Relaxed structures: TiSi2O6

In TiSi2O6, every Ti atom was replaced by Ge or Sn. Each began in the structure of TiSi2O6, and the atoms and the lattice relaxed within its symmetry.

TiSi2O6 (C2), relaxed in r2SCAN+rVV10 (VASP):
{"group": "C2", "cell": {"a": 9.195, "b": 4.833, "c": 5.56, "beta": 90.83}, "sites": [["O", "4c", 0.0819, 0.3313, 0.2269], ["O", "4c", 0.1388, 0.7595, 0.8592], ["O", "4c", 0.222, 0.9061, 0.4216], ["Si", "4c", 0.2351, 0.2271, 0.3403], ["Ti", "2a", 0, 0.552, 0]]}

Si2GeO6 (C2), relaxed in r2SCAN+rVV10 (VASP):
{"group": "C2", "cell": {"a": 8.564, "b": 4.838, "c": 5.46, "beta": 90.38}, "sites": [["Ge", "2a", 0, 0.4577, 0], ["O", "4c", 0.0602, 0.6657, 0.7586], ["O", "4c", 0.1488, 0.2479, 0.1105], ["O", "4c", 0.2114, 0.0857, 0.5651], ["Si", "4c", 0.2282, 0.7718, 0.6627]]}

SnSi2O6 (C2), relaxed in r2SCAN+rVV10 (VASP):
{"group": "C2", "cell": {"a": 9.105, "b": 4.771, "c": 5.624, "beta": 90.48}, "sites": [["O", "4c", 0.0671, 0.6848, 0.745], ["O", "4c", 0.1533, 0.2119, 0.1336], ["O", "4c", 0.2265, 0.1051, 0.5845], ["Si", "4c", 0.228, 0.7752, 0.6558], ["Sn", "2a", 0, 0.4462, 0]]}

SnSi2O6 (C2), held on the lattice of TiSi2O6, relaxed in PBEsol (VASP):
{"group": "C2", "cell": {"a": 9.401, "b": 4.967, "c": 5.689, "beta": 91.36}, "sites": [["O", "4c", 0.0792, 0.3138, 0.2398], ["O", "4c", 0.1446, 0.7697, 0.8561], ["O", "4c", 0.2254, 0.9137, 0.4264], ["Si", "4c", 0.2349, 0.228, 0.3431], ["Sn", "2a", 0, 0.5498, 0]]}

SnSi2O6 (C2), held on the lattice of TiSi2O6, relaxed in r2SCAN+rVV10 (VASP):
{"group": "C2", "cell": {"a": 9.192, "b": 4.835, "c": 5.561, "beta": 90.8}, "sites": [["O", "4c", 0.07, 0.3156, 0.2515], ["O", "4c", 0.152, 0.7843, 0.8638], ["O", "4c", 0.2255, 0.897, 0.4143], ["Si", "4c", 0.2296, 0.2234, 0.3438], ["Sn", "2a", 0, 0.5593, 0]]}
